Monoclinic SnCd3Se2Te2 from first principles

This crystal was derived from SnGe3Se2Te2 (Pm; itself made from GeSe by substitution) by replacing Ge by Cd.

How was it computed?
Our DFT code relaxed the cell in rVV10, with our DFT code's soft PAW datasets, plane waves to 420 eV, Gaussian smearing of 0.1 eV. A copy was also relaxed with r2SCAN+rVV10 (our DFT code).

Computing times, on virtual CPUs of a shared Intel Xeon (Granite Rapids) server
Method | k-points | One run
rVV10 (our DFT code) | 8×9×3 | 3 min on 2 CPUs
r2SCAN+rVV10 (our DFT code) | 8×9×3 | 93 s on 2 CPUs
One run is the wall time to compute the 8-atom cell from scratch, at fixed geometry with those k-points, plus any analysis of its bands, orbitals and charges, which differs between methods.

An atom moved by 0.9 Å as the cell relaxed, so its bonds may not be those that it was built with. The cell's proportions changed by 44% as it relaxed. The density of states is a broadened average over interpolated bands, and can be 20% or more from the value at the Fermi level itself. The geometry comes from the rVV10 functional, which tends to make lattice constants too large, by up to about 3%.

What does the calculation predict?
Method | Formation energy (eV/atom) | Volume per atom (Å³) | Density of states at E_F (states/eV per atom) | Highest phonon at Γ (cm⁻¹)
rVV10 | −0.372 | 27.80 | 0.27 | 139
r2SCAN+rVV10 | n/a | 26.14 | 0.18 | 152

It has no band gap in rVV10, and the states at the Fermi level are mainly Te p and Se p.

What is known of its stability?
At 0 K, rVV10 finds no imaginary vibration at the zone centre. Local-orbital LDA in the program SIESTA relaxes the crystal into a higher symmetry, or very nearly so.

Where are the atoms?
The crystal is monoclinic (Pm). Its primitive cell in fractional coordinates:
a, b, c = 4.282, 4.282, 12.866 Å; α, β, γ = 90°, 109.47°, 90°
Cd 0.8642 0.5 0.1128
Cd 0.6371 0 0.3844
Cd 0.3616 0.5 0.629
Se 0.6268 0.5 0.8662
Se 0.8799 0 0.6276
Sn 0.1061 0 0.8621
Te 0.3834 0 0.131
Te 0.141 0.5 0.387